Relaxed structures: Ag4Zn3

In Ag4Zn3, every Ag atom was replaced by Li or Cu. Each began in the structure of Ag4Zn3, and the atoms and the lattice relaxed within its symmetry.

Ag4Zn3 (I4/mmm), relaxed in r2SCAN (VASP):
{"group": "I4/mmm", "cell": {"a": 2.988, "c": 24.847}, "sites": [["Ag", "4e", 0, 0, 0.1494], ["Ag", "4e", 0, 0, 0.4308], ["Zn", "2a", 0, 0, 0], ["Zn", "4e", 0, 0, 0.2815]]}

Li4Zn3 (I4/mmm), relaxed in PBEsol (VASP):
{"group": "I4/mmm", "cell": {"a": 2.986, "c": 23.786}, "sites": [["Li", "4e", 0, 0, 0.1512], ["Li", "4e", 0, 0, 0.431], ["Zn", "2a", 0, 0, 0], ["Zn", "4e", 0, 0, 0.2822]]}

Cu4Zn3 (I4/mmm), relaxed in PBEsol (VASP):
{"group": "I4/mmm", "cell": {"a": 2.956, "c": 19.714}, "sites": [["Cu", "4e", 0, 0, 0.1395], ["Cu", "4e", 0, 0, 0.4292], ["Zn", "2a", 0, 0, 0], ["Zn", "4e", 0, 0, 0.2908]]}

Li4Zn3 (I4/mmm), held on the lattice of Ag4Zn3, relaxed in r2SCAN (VASP):
{"group": "I4/mmm", "cell": {"a": 2.989, "c": 24.831}, "sites": [["Li", "4e", 0, 0, 0.1528], ["Li", "4e", 0, 0, 0.4325], ["Zn", "2a", 0, 0, 0], ["Zn", "4e", 0, 0, 0.281]]}

Li4Zn3 (I4/mmm), held on the lattice of Ag4Zn3, relaxed in PBEsol (VASP):
{"group": "I4/mmm", "cell": {"a": 3.037, "c": 23.385}, "sites": [["Li", "4e", 0, 0, 0.1508], ["Li", "4e", 0, 0, 0.4312], ["Zn", "2a", 0, 0, 0], ["Zn", "4e", 0, 0, 0.2824]]}
